Relaxed structures: W3MoSe6Te2

One point defect at a time was put into W3MoSe6Te2: Se vacancy (next to 3 W); Mo-on-Te antisite; Mo-on-W antisite (next to 6 Se). The perfect cell has 24 atoms. Its lattice was held, and the atoms relaxed.

W3MoSe6Te2 (Imm2), relaxed in r2SCAN+rVV10:
{"group": "Imm2", "cell": {"a": 3.358, "b": 27.11, "c": 5.806}, "sites": [["Mo", "2a", 0, 0, 0.6682], ["Se", "4d", 0, 0.0604, 0.3333], ["Se", "4d", 0, 0.1901, 0.6661], ["Se", "4d", 0, 0.4392, 0.3328], ["Te", "4d", 0, 0.3198, 0.6675], ["W", "2b", 0, 0.5, 0.6646], ["W", "4d", 0, 0.2501, 0.3337]]}

W3MoSe6Te2 (Imm2), relaxed in rVV10:
{"group": "Imm2", "cell": {"a": 3.413, "b": 27.162, "c": 5.896}, "sites": [["Mo", "2a", 0, 0, 0.3314], ["Se", "4d", 0, 0.0614, 0.6661], ["Se", "4d", 0, 0.189, 0.3341], ["Se", "4d", 0, 0.4382, 0.6672], ["Te", "4d", 0, 0.3209, 0.3326], ["W", "2b", 0, 0.5, 0.3352], ["W", "4d", 0, 0.2501, 0.6666]]}

A neutral Se vacancy (next to 3 W) in W3MoSe6Te2 (Imm2), 24-atom cell, relaxed in r2SCAN+rVV10:
23
Lattice="3.3584 0 -5.8055 3.3584 0 5.8055 1.6792 -13.5549 2.9028" pbc="T T T"
Se 3.358 -1.643 -3.874
Se 3.358 -8.388 -1.937
Te 3.358 -4.945 -1.882
Se 5.039 -11.899 -0.974
W 5.155 -6.782 -1.033
Se 1.681 -1.629 -0.971
Se 5.036 -1.628 -0.969
Se 1.719 -5.213 0.949
Se 4.997 -5.213 0.949
W 5.039 -13.545 0.953
Te 1.677 -8.662 0.975
Te 5.04 -8.663 0.975
Se 3.358 -11.911 1.932
Se 6.718 -11.907 1.932
W 6.717 -6.787 1.938
Se 3.359 -1.64 1.927
W 3.359 -6.781 2.081
Mo 3.358 -13.548 3.877
Mo 6.718 -13.546 3.876
Te 3.358 -4.783 3.879
Se 5.037 -11.899 4.832
W 4.921 -6.781 4.773
W 5.037 -13.548 6.759

A neutral Se vacancy (next to 3 W) in W3MoSe6Te2 (Imm2), 24-atom cell, relaxed in rVV10:
23
Lattice="3.4127 0 -5.8961 3.4127 0 5.8961 1.7064 -13.5812 2.9481" pbc="T T T"
Se 3.413 -1.673 -3.934
Se 3.412 -8.436 -1.969
Te 3.412 -4.936 -1.915
W 5.255 -6.801 -1.064
Se 5.121 -11.893 -0.988
Se 1.71 -1.656 -0.981
Se 5.116 -1.655 -0.98
W 5.12 -13.57 0.969
Te 1.706 -8.708 0.986
Te 5.118 -8.709 0.985
Se 1.748 -5.207 0.961
Se 5.077 -5.207 0.961
Se 3.412 -11.907 1.967
Se 6.827 -11.903 1.966
W 6.825 -6.805 1.965
Se 3.414 -1.668 1.958
W 3.413 -6.801 2.134
Mo 3.412 -13.573 3.941
Mo 6.827 -13.57 3.941
Te 3.412 -4.744 3.939
W 4.983 -6.801 4.832
Se 5.118 -11.894 4.908
W 5.119 -13.573 6.866

A neutral Mo-on-Te antisite in W3MoSe6Te2 (Imm2), 24-atom cell, spin-polarized, relaxed in r2SCAN+rVV10:
24
Lattice="3.3584 0 -5.8055 3.3584 0 5.8055 1.6792 -13.5549 2.9028" pbc="T T T"
Se 3.331 -1.718 -3.869
Te 3.374 -4.814 -1.981
Se 3.389 -8.311 -1.948
W 3.332 -0.074 -1.941
Se 5.011 -11.975 -0.962
W 5.161 -6.703 -1.03
Se 1.631 -1.708 -0.97
Se 5.027 -1.705 -0.966
Te 1.713 -8.596 0.971
Te 5.042 -8.583 0.953
Se 1.686 -5.091 0.959
Se 5.067 -5.08 0.952
Mo 1.652 -0.074 0.984
Mo 5.011 -0.071 0.984
Se 3.338 -11.98 1.943
Se 6.683 -11.976 1.943
W 6.732 -6.712 1.91
W 3.384 -6.694 2.038
Se 3.332 -1.723 1.958
Se 3.379 -8.437 3.858
W 3.329 -0.047 3.865
Mo 3.463 -4.787 3.955
Se 5.01 -11.968 4.836
W 4.96 -6.723 4.779

A neutral Mo-on-Te antisite in W3MoSe6Te2 (Imm2), 24-atom cell, spin-polarized, relaxed in rVV10 (doubtful):
24
Lattice="3.4127 0 -5.8961 3.4127 0 5.8961 1.7064 -13.5812 2.9481" pbc="T T T"
Se 3.414 -1.732 -3.903
Se 3.414 -8.335 -1.982
Te 3.407 -4.801 -2.023
W 3.416 -0.06 -1.944
W 5.283 -6.697 -1.095
Se 5.118 -11.955 -0.95
Se 1.692 -1.721 -0.952
Se 5.135 -1.725 -0.952
Te 5.108 -8.655 0.941
Se 1.699 -5.078 0.942
Se 5.125 -5.079 0.938
Te 1.712 -8.66 0.951
Mo 1.707 -0.059 1.031
Mo 5.119 -0.064 1.028
W 6.821 -6.739 1.919
Se 3.42 -11.963 2.003
Se 6.819 -11.958 2.006
Se 3.412 -1.744 2.022
W 3.412 -6.67 2.125
Se 3.414 -8.551 3.902
Mo 3.425 -4.879 3.867
W 3.411 -0.035 3.958
W 4.955 -6.699 4.811
Se 5.121 -11.952 4.943

A neutral Mo-on-W antisite (next to 6 Se) in W3MoSe6Te2 (Imm2), 24-atom cell, relaxed in r2SCAN+rVV10:
24
Lattice="3.3584 0 -5.8055 3.3584 0 5.8055 1.6792 -13.5549 2.9028" pbc="T T T"
Se 3.358 -1.645 -3.875
Se 3.359 -8.402 -1.936
Te 3.358 -4.884 -1.928
W 3.359 0 -1.941
Se 5.038 -11.91 -0.972
W 5.038 -6.78 -0.963
Se 1.682 -1.638 -0.969
Se 5.035 -1.638 -0.969
Te 1.679 -8.67 0.975
Te 5.038 -8.671 0.975
Se 1.679 -5.153 0.967
Se 5.038 -5.153 0.967
Mo 1.685 0 0.971
Mo 5.032 0 0.971
Se 3.361 -11.917 1.934
Se 6.714 -11.917 1.934
W 3.358 -6.775 1.939
W 6.717 -6.775 1.939
Se 3.358 -1.648 1.928
Se 3.358 -8.402 3.869
Te 3.358 -4.885 3.877
Mo 3.359 0 3.858
Se 5.038 -11.906 4.83
W 5.037 -6.78 4.842

A neutral Mo-on-W antisite (next to 6 Se) in W3MoSe6Te2 (Imm2), 24-atom cell, relaxed in rVV10:
24
Lattice="3.4127 0 -5.8961 3.4127 0 5.8961 1.7064 -13.5812 2.9481" pbc="T T T"
Se 3.413 -1.675 -3.936
Se 3.413 -8.446 -1.968
Te 3.413 -4.865 -1.959
W 3.413 0 -1.97
Se 5.119 -11.906 -0.988
W 5.119 -6.794 -0.98
Se 1.708 -1.666 -0.981
Se 5.117 -1.666 -0.981
Te 1.706 -8.716 0.989
Te 5.119 -8.717 0.989
Se 1.706 -5.135 0.98
Se 5.119 -5.135 0.98
Mo 1.713 0 0.989
Mo 5.113 0 0.989
Se 3.415 -11.915 1.967
Se 6.823 -11.915 1.967
W 3.413 -6.787 1.968
W 6.825 -6.787 1.968
Se 3.413 -1.678 1.958
Se 3.413 -8.446 3.928
Te 3.413 -4.865 3.937
Mo 3.413 0 3.919
Se 5.119 -11.903 4.906
W 5.119 -6.794 4.916
